Relaxed structures: MoSSe

Biaxial strain was applied to MoSSe in the (0001) plane. Positive strain is tensile. The atoms and the rest of the lattice relaxed, so that the only stress is the imposed one.

MoSSe (P-6m2), +0.75% biaxial strain in the (0001) plane, relaxed in PBE+D3(BJ) (GPAW):
{"group": "P-6m2", "cell": {"a": 3.233, "c": 12.352}, "sites": [["Mo", "1b", 0, 0, 0.5], ["Mo", "1c", "1/3", "2/3", 0], ["S", "2g", 0, 0, 0.1246], ["Se", "2h", "1/3", "2/3", 0.3632]]}

MoSSe (P-6m2), +1.5% biaxial strain in the (0001) plane, relaxed in PBE+D3(BJ) (GPAW):
{"group": "P-6m2", "cell": {"a": 3.257, "c": 12.318}, "sites": [["Mo", "1b", 0, 0, 0.5], ["Mo", "1c", "1/3", "2/3", 0], ["S", "2g", 0, 0, 0.1243], ["Se", "2h", "1/3", "2/3", 0.3636]]}

MoSSe (P-6m2), +1.5% biaxial strain in the (0001) plane, other dimensions held, relaxed in PBE+D3(BJ) (GPAW):
{"group": "P-6m2", "cell": {"a": 3.257, "c": 12.386}, "sites": [["Mo", "1b", 0, 0, 0.5], ["Mo", "1c", "1/3", "2/3", 0], ["S", "2g", 0, 0, 0.1237], ["Se", "2h", "1/3", "2/3", 0.3642]]}
